Relaxed structures: HfZrSe2Te2

In HfZrSe2Te2, every Hf atom was replaced by Ti, Mo or Sn. Each began in the structure of HfZrSe2Te2, and the atoms and the lattice relaxed within its symmetry.

HfZrSe2Te2 (P-3m1), relaxed in r2SCAN+rVV10 (VASP):
{"group": "P-3m1", "cell": {"a": 3.878, "c": 26.055}, "sites": [["Hf", "2c", 0, 0, 0.3848], ["Se", "2d", "1/3", "2/3", 0.0586], ["Se", "2d", "1/3", "2/3", 0.5595], ["Te", "2d", "1/3", "2/3", 0.3149], ["Te", "2d", "1/3", "2/3", 0.813], ["Zr", "2c", 0, 0, 0.1154]]}

ZrTiSe2Te2 (P-3m1), relaxed in r2SCAN+rVV10 (VASP):
{"group": "P-3m1", "cell": {"a": 3.781, "c": 25.934}, "sites": [["Se", "2d", "1/3", "2/3", 0.0585], ["Se", "2d", "1/3", "2/3", 0.5587], ["Te", "2d", "1/3", "2/3", 0.3211], ["Te", "2d", "1/3", "2/3", 0.809], ["Ti", "2c", 0, 0, 0.3896], ["Zr", "2c", 0, 0, 0.1174]]}

ZrTiSe2Te2 (P-3m1), relaxed in rev-vdW-DF2 (VASP):
{"group": "P-3m1", "cell": {"a": 3.741, "c": 25.703}, "sites": [["Se", "2d", "1/3", "2/3", 0.0569], ["Se", "2d", "1/3", "2/3", 0.5574], ["Te", "2d", "1/3", "2/3", 0.3193], ["Te", "2d", "1/3", "2/3", 0.8066], ["Ti", "2c", 0, 0, 0.3894], ["Zr", "2c", 0, 0, 0.1178]]}

ZrMoSe2Te2 (P-3m1), unstable to distortion according to a learned potential, relaxed in r2SCAN+rVV10 (VASP):
{"group": "P-3m1", "cell": {"a": 3.671, "c": 26.192}, "sites": [["Mo", "2c", 0, 0, 0.3901], ["Se", "2d", "1/3", "2/3", 0.0573], ["Se", "2d", "1/3", "2/3", 0.5541], ["Te", "2d", "1/3", "2/3", 0.3216], ["Te", "2d", "1/3", "2/3", 0.8074], ["Zr", "2c", 0, 0, 0.1177]]}

ZrMoSe2Te2 (P-3m1), unstable to distortion according to a learned potential, relaxed in rev-vdW-DF2 (VASP):
{"group": "P-3m1", "cell": {"a": 3.627, "c": 26.137}, "sites": [["Mo", "2c", 0, 0, 0.3898], ["Se", "2d", "1/3", "2/3", 0.0556], ["Se", "2d", "1/3", "2/3", 0.5527], ["Te", "2d", "1/3", "2/3", 0.3198], ["Te", "2d", "1/3", "2/3", 0.8056], ["Zr", "2c", 0, 0, 0.1178]]}

ZrSnSe2Te2 (P-3m1), relaxed in r2SCAN+rVV10 (VASP):
{"group": "P-3m1", "cell": {"a": 3.934, "c": 26.029}, "sites": [["Se", "2d", "1/3", "2/3", 0.0589], ["Se", "2d", "1/3", "2/3", 0.5561], ["Sn", "2c", 0, 0, 0.3842], ["Te", "2d", "1/3", "2/3", 0.3143], ["Te", "2d", "1/3", "2/3", 0.8146], ["Zr", "2c", 0, 0, 0.1146]]}

ZrSnSe2Te2 (P-3m1), relaxed in rev-vdW-DF2 (VASP):
{"group": "P-3m1", "cell": {"a": 3.913, "c": 25.86}, "sites": [["Se", "2d", "1/3", "2/3", 0.0576], ["Se", "2d", "1/3", "2/3", 0.5533], ["Sn", "2c", 0, 0, 0.385], ["Te", "2d", "1/3", "2/3", 0.3119], ["Te", "2d", "1/3", "2/3", 0.8132], ["Zr", "2c", 0, 0, 0.1145]]}

ZrMoSe2Te2 (P-3m1), held on the lattice of HfZrSe2Te2, relaxed in r2SCAN+rVV10 (VASP):
{"group": "P-3m1", "cell": {"a": 3.878, "c": 26.051}, "sites": [["Mo", "2c", 0, 0, 0.3921], ["Se", "2d", "1/3", "2/3", 0.0626], ["Se", "2d", "1/3", "2/3", 0.5565], ["Te", "2d", "1/3", "2/3", 0.3261], ["Te", "2d", "1/3", "2/3", 0.8084], ["Zr", "2c", 0, 0, 0.1196]]}

ZrMoSe2Te2 (P-3m1), held on the lattice of HfZrSe2Te2, relaxed in rev-vdW-DF2 (VASP):
{"group": "P-3m1", "cell": {"a": 3.838, "c": 25.929}, "sites": [["Mo", "2c", 0, 0, 0.3913], ["Se", "2d", "1/3", "2/3", 0.0616], ["Se", "2d", "1/3", "2/3", 0.5553], ["Te", "2d", "1/3", "2/3", 0.3241], ["Te", "2d", "1/3", "2/3", 0.8063], ["Zr", "2c", 0, 0, 0.1201]]}
